Relaxed structures: In2S

In In2S, every In atom was replaced by Ag or Tl. Each began in the structure of In2S, and the atoms and the lattice relaxed within its symmetry.

In2S (C2/m), relaxed in r2SCAN (VASP):
{"group": "C2/m", "cell": {"a": 13.281, "b": 3.886, "c": 6.222, "beta": 102.74}, "sites": [["In", "4i", 0.0064, 0.5, 0.2478], ["In", "4i", 0.2077, 0, 0.7684], ["S", "4i", 0.1478, 0, 0.3242]]}

Tl2S (C2/m), unstable to distortion according to a learned potential, relaxed in r2SCAN (VASP):
{"group": "C2/m", "cell": {"a": 14.352, "b": 3.812, "c": 7.15, "beta": 111.13}, "sites": [["S", "4i", 0.1313, 0.5, 0.0574], ["Tl", "4i", 0.0185, 0, 0.2478], ["Tl", "4i", 0.2169, 0.5, 0.7345]]}

Tl2S (C2/m), unstable to distortion according to a learned potential, relaxed in PBEsol (VASP):
{"group": "C2/m", "cell": {"a": 14.201, "b": 3.753, "c": 6.855, "beta": 111.83}, "sites": [["S", "4i", 0.1292, 0.5, 0.0515], ["Tl", "4i", 0.0222, 0, 0.2572], ["Tl", "4i", 0.2165, 0.5, 0.7268]]}

Ag2S (C2/m), held on the lattice of In2S, relaxed in r2SCAN (VASP):
{"group": "C2/m", "cell": {"a": 13.29, "b": 3.884, "c": 6.219, "beta": 102.67}, "sites": [["Ag", "4i", 0.166, 0.5, 0.4873], ["Ag", "4i", 0.2053, 0, 0.8397], ["S", "4i", 0.1554, 0, 0.2098]]}

Ag2S (C2/m), held on the lattice of In2S, relaxed in PBEsol (VASP):
{"group": "C2/m", "cell": {"a": 12.998, "b": 3.843, "c": 6.13, "beta": 102.85}, "sites": [["Ag", "4i", 0.1658, 0.5, 0.4862], ["Ag", "4i", 0.2056, 0, 0.8399], ["S", "4i", 0.1536, 0, 0.2087]]}
